Tetragonal MgPt2In from first principles

This crystal was modelled from MgNi2In (P4/mmm) by replacing Ni by Pt.

Method
We optimised the atoms and lattice with plane-wave r2SCAN, keeping the symmetry. For comparison we relaxed it with the hybrid HSE06.

Computing times, on virtual CPUs of a shared AMD EPYC server
Method | k-points | One run
r2SCAN | 8×8×11 | 33 s on 1 CPU
r2SCAN+SOC | 8×8×11 | 52 s on 1 CPU
HSE06 | 7×7×9 | 50 s on 2 CPUs
One run is the wall time to compute the 4-atom cell from scratch, at fixed geometry with those k-points, plus any analysis of its bands, orbitals and charges, which differs between methods.

The plasma energy is the unscreened one, from the bands' slopes on the Fermi surface, which was sampled on a fine grid of its own, and not on the k-mesh. It is not the plasmon's energy, which is shifted by transitions between bands. Among metals that have been measured, Drude fits to optical data mostly come within 10% of such values for simple and noble metals. They are up to about 40% lower for transition metals and their compounds, and lower still for strongly correlated ones. The mean over directions is a root mean square, and can be far from the value in any one direction: here the values in the basal plane and along c differ by a factor of up to 1.5. Spin-orbit coupling can matter with Pt: in tests on metals with 5d elements, it lowered the plasma energy by 5% typically and 17% at most. The resistivity is only the part that phonons cause in a perfect, ordered crystal, by the Boltzmann equation with harmonic phonons and no thermal expansion. In tests, half of 74 compounds measured 1.1 to 2 times r2SCAN's value, or 1.2 to 2.1 times PBEsol's, in part from their defects. A quarter measured more, carbides often several times as much, and a few about a third less than was computed. Spin-orbit coupling is left out, and can matter with Pt: in tests with Ta, W, Re, Ir and Pt, leaving it out put the resistivity 4 to 36% low. The mean over directions is the inverse of the mean conductivity, and is near a polycrystal's value. HSE06 tends to make a metal's bands too wide and its moments too large, so a GGA is often nearer to measurement.

Structure
The crystal is tetragonal (P4/mmm). Its primitive cell in POSCAR format:
MgPt2In
1.0
4.1796 0 0
0 4.1796 0
0 0 3.7782
Mg Pt In
1 2 1
Direct
0 0 0
0 0.5 0.5
0.5 0 0.5
0.5 0.5 0

Properties
Property | r2SCAN | HSE06
Formation energy (eV/atom) | −0.749 | −0.836
Volume per atom (Å³) | 16.50 | 16.47
Resistivity from phonons at 300 K (mean over directions), in μΩ cm | 3.93 | n/a
Drude plasma energy (mean over directions), in eV | 7.20 | n/a

It has no band gap in r2SCAN. It has none in HSE06 either.

Stability
At 0 K, r2SCAN finds no imaginary vibration in a supercell of 144 atoms.